Relaxed structures: La3CuSnSe7

In La3CuSnSe7, every La atom was replaced by Sc, Y or Lu. Each began in the structure of La3CuSnSe7, and the atoms and the lattice relaxed within its symmetry.

La3CuSnSe7 (P63), relaxed in r2SCAN (VASP):
{"group": "P6_3", "cell": {"a": 10.768, "c": 6.368}, "sites": [["Cu", "2a", 0, 0, 0.041], ["La", "6c", 0.136, 0.7803, 0.9983], ["Se", "2b", "1/3", "2/3", 0.8095], ["Se", "6c", 0.0877, 0.5157, 0.2521], ["Se", "6c", 0.0981, 0.8458, 0.5276], ["Sn", "2b", "1/3", "2/3", 0.4181]]}

La3CuSnSe7 (P63), relaxed in PBEsol (GPAW):
{"group": "P6_3", "cell": {"a": 10.657, "c": 6.205}, "sites": [["Cu", "2a", 0, 0, 0.0298], ["La", "6c", 0.1345, 0.7793, 0.0027], ["Se", "2b", "1/3", "2/3", 0.8239], ["Se", "6c", 0.0838, 0.5126, 0.2538], ["Se", "6c", 0.0974, 0.8428, 0.5192], ["Sn", "2b", "1/3", "2/3", 0.4222]]}

Sc3CuSnSe7 (P63), relaxed in PBEsol (GPAW):
{"group": "P6_3", "cell": {"a": 9.684, "c": 6.309}, "sites": [["Cu", "2a", 0, 0, 0.1031], ["Sc", "6c", 0.1765, 0.8198, 0.9805], ["Se", "2b", "1/3", "2/3", 0.8173], ["Se", "6c", 0.0723, 0.5345, 0.2099], ["Se", "6c", 0.1361, 0.8625, 0.5657], ["Sn", "2b", "1/3", "2/3", 0.4143]]}

Y3CuSnSe7 (P63), relaxed in r2SCAN (VASP):
{"group": "P6_3", "cell": {"a": 10.202, "c": 6.514}, "sites": [["Cu", "2a", 0, 0, 0.0874], ["Se", "2b", "1/3", "2/3", 0.7982], ["Se", "6c", 0.0802, 0.5214, 0.2296], ["Se", "6c", 0.118, 0.8548, 0.5588], ["Sn", "2b", "1/3", "2/3", 0.4102], ["Y", "6c", 0.154, 0.7956, 0.9807]]}

Y3CuSnSe7 (P63), relaxed in PBEsol (GPAW):
{"group": "P6_3", "cell": {"a": 10.151, "c": 6.234}, "sites": [["Cu", "2a", 0, 0, 0.0656], ["Se", "2b", "1/3", "2/3", 0.8199], ["Se", "6c", 0.077, 0.5133, 0.2342], ["Se", "6c", 0.1114, 0.8465, 0.5421], ["Sn", "2b", "1/3", "2/3", 0.4182], ["Y", "6c", 0.1442, 0.7878, 0.9901]]}

Lu3CuSnSe7 (P63), relaxed in PBEsol (GPAW):
{"group": "P6_3", "cell": {"a": 9.946, "c": 6.333}, "sites": [["Cu", "2a", 0, 0, 0.0887], ["Lu", "6c", 0.1548, 0.7974, 0.9824], ["Se", "2b", "1/3", "2/3", 0.8125], ["Se", "6c", 0.0747, 0.5188, 0.2241], ["Se", "6c", 0.1218, 0.8524, 0.556], ["Sn", "2b", "1/3", "2/3", 0.4141]]}

Y3CuSnSe7 (P63), held on the lattice of La3CuSnSe7, relaxed in r2SCAN (VASP):
{"group": "P6_3", "cell": {"a": 10.768, "c": 6.368}, "sites": [["Cu", "2a", 0, 0, 0.0773], ["Se", "2b", "1/3", "2/3", 0.7997], ["Se", "6c", 0.0903, 0.5144, 0.2251], ["Se", "6c", 0.1087, 0.8547, 0.5601], ["Sn", "2b", "1/3", "2/3", 0.4045], ["Y", "6c", 0.1392, 0.7837, 0.9886]]}

Y3CuSnSe7 (P63), held on the lattice of La3CuSnSe7, relaxed in PBEsol (GPAW):
{"group": "P6_3", "cell": {"a": 10.657, "c": 6.205}, "sites": [["Cu", "2a", 0, 0, 0.0598], ["Se", "2b", "1/3", "2/3", 0.8185], ["Se", "6c", 0.0872, 0.5091, 0.2299], ["Se", "6c", 0.1022, 0.8466, 0.5448], ["Sn", "2b", "1/3", "2/3", 0.4133], ["Y", "6c", 0.1328, 0.7795, 0.9957]]}
